RbLaIrO4 (I4mm)

The starting structure is that of Ba2IrO4 (I4/mmm), with Ba replaced by equal parts of Rb and La in one ordered arrangement.

Method
Quantum ESPRESSO relaxed the cell in PBE, with SPMS 1.0 norm-conserving PBE pseudopotentials, cutoffs of 80 Ry for the orbitals and 320 Ry for the density, and Gaussian smearing of 0.1 eV. A copy was also relaxed with the machine-learned potential MACE-MPA-0.

Computing times, on virtual CPUs of a shared server
Method | k-points | One run
PBE (Quantum ESPRESSO) | 10×10×10 | 3 min on 8 CPUs
r2SCAN (VASP) | 10×10×10 | not given
MACE-MPA-0 | n/a | under 1 s on 1 CPU
One run is the wall time to compute the 7-atom cell from scratch, at fixed geometry with those k-points, plus any analysis of its bands, orbitals and charges, which differs between methods.

The density of states is a broadened average over interpolated bands, and can be 20% or more from the value at the Fermi level itself.

Structure
The crystal is tetragonal, I4mm (No. 107), with a = 3.982 Å, c = 12.826 Å. Its sites are O 4b (0, 1/2, 0.0153), 2a (0, 0, 0.8272), 2a (0, 0, 0.1510); Rb 2a (0, 0, 0.3520); La 2a (0, 0, 0.6478); Ir 2a (0, 0, 0.9915).

Properties
Property | Method and value
Formation energy (eV/atom) | PBE gives −1.714, MACE-MPA-0 gives −1.888
Volume per atom (Å³) | PBE gives 14.53, MACE-MPA-0 gives 14.67
Density of states at E_F (states/eV per atom) | PBE gives 0.60

It has no band gap in PBE, and the states at the Fermi level are mainly Ir d and O p.

Stability
At 0 K, MACE-MPA-0 finds it unstable, with imaginary vibration at the zone centre (down to 35i cm⁻¹).